Relaxed structures: CsSnBi

Films of CsSnBi were cut with (10-10) or (11-20) faces. Each has the bulk's composition, and bare surfaces. Indices refer to the conventional cell of the ordered crystal (P63mc). The in-plane lattice was held at the bulk's, and all atoms relaxed.

CsSnBi (P63mc), relaxed in vdW-DF-C09 (SIESTA):
{"group": "P6_3mc", "cell": {"a": 4.593, "c": 13.854}, "sites": [["Bi", "2b", "1/3", "2/3", 0.3058], ["Cs", "2b", "1/3", "2/3", 0.9993], ["Sn", "2a", 0, 0, 0.201]]}

The (10-10) surface of CsSnBi (P63mc), 7.9 Å film, relaxed in vdW-DF-C09 (SIESTA):
12
Lattice="4.5934 0 0 0 13.8546 0 0 0 19.6054" pbc="T T F"
Bi 0 3.131 6.24
Cs 0 7.054 6.215
Sn 2.297 10.127 7.341
Sn 2.297 4.225 7.743
Cs 0 0.121 8.721
Bi 0 9.81 9.165
Bi 2.297 2.882 10.44
Cs 2.297 7.048 10.884
Sn 0 11.152 11.863
Sn 0 3.2 12.264
Cs 2.297 0.127 13.39
Bi 2.297 10.058 13.365

The (11-20) surface of CsSnBi (P63mc), 9.2 Å film, relaxed in r2SCAN (VASP):
24
Lattice="14.3028 0 0 0 8.0051 0 0 0 19.8646" pbc="T T F"
Cs 0.412 0.98 5.824
Cs 7.563 7.025 5.824
Sn 3.332 3.644 6.24
Sn 10.484 4.361 6.24
Bi 10.624 1.546 6.289
Bi 3.473 6.459 6.289
Cs 7.06 2.767 8.429
Cs 14.211 5.238 8.429
Sn 11.41 0.226 8.816
Sn 4.258 7.779 8.816
Bi 2.744 2.396 8.86
Bi 9.895 5.609 8.86
Bi 9.895 1.607 11.005
Sn 4.258 3.776 11.048
Sn 11.41 4.229 11.048
Bi 2.744 6.398 11.005
Cs 14.211 1.235 11.436
Cs 7.06 6.77 11.436
Sn 10.484 0.359 13.625
Bi 3.473 2.456 13.576
Bi 10.624 5.549 13.576
Sn 3.332 7.646 13.625
Cs 7.563 3.022 14.041
Cs 0.412 4.983 14.041

The (11-20) surface of CsSnBi (P63mc), 9.2 Å film, relaxed in PBEsol (GPAW):
24
Lattice="13.9727 0 0 0 7.9157 0 0 0 19.8646" pbc="T T F"
Cs 0.432 0.968 5.902
Cs 7.418 6.947 5.902
Bi 10.398 1.511 6.311
Sn 3.246 3.599 6.275
Sn 10.232 4.316 6.275
Bi 3.412 6.405 6.311
Cs 6.882 2.736 8.444
Cs 13.869 5.18 8.444
Sn 11.157 0.206 8.826
Sn 4.171 7.71 8.826
Bi 2.646 2.379 8.887
Bi 9.633 5.536 8.887
Bi 9.633 1.579 10.977
Sn 4.171 3.752 11.038
Sn 11.157 4.164 11.038
Bi 2.646 6.337 10.977
Cs 13.869 1.222 11.421
Cs 6.882 6.694 11.421
Sn 10.232 0.359 13.59
Bi 3.412 2.447 13.554
Bi 10.398 5.469 13.554
Sn 3.246 7.557 13.59
Cs 7.418 2.99 13.963
Cs 0.432 4.926 13.963

The (11-20) surface of CsSnBi (P63mc), 9.2 Å film, relaxed in vdW-DF-C09 (SIESTA):
24
Lattice="13.8546 0 0 0 7.956 0 0 0 19.8646" pbc="T T F"
Cs 0.351 0.959 6.026
Cs 7.278 6.997 6.026
Sn 3.293 3.563 6.227
Sn 10.22 4.393 6.227
Bi 10.259 1.544 6.258
Bi 3.332 6.412 6.258
Cs 6.874 2.752 8.451
Cs 13.802 5.204 8.451
Sn 11.078 0.247 8.804
Sn 4.151 7.709 8.804
Bi 2.613 2.369 8.875
Bi 9.54 5.587 8.875
Bi 9.54 1.609 10.989
Bi 2.613 6.347 10.989
Sn 4.151 3.731 11.061
Sn 11.078 4.225 11.061
Cs 13.802 1.226 11.414
Cs 6.874 6.73 11.414
Sn 10.22 0.415 13.638
Bi 3.332 2.434 13.607
Bi 10.259 5.522 13.607
Sn 3.293 7.541 13.638
Cs 7.278 3.019 13.839
Cs 0.351 4.937 13.839
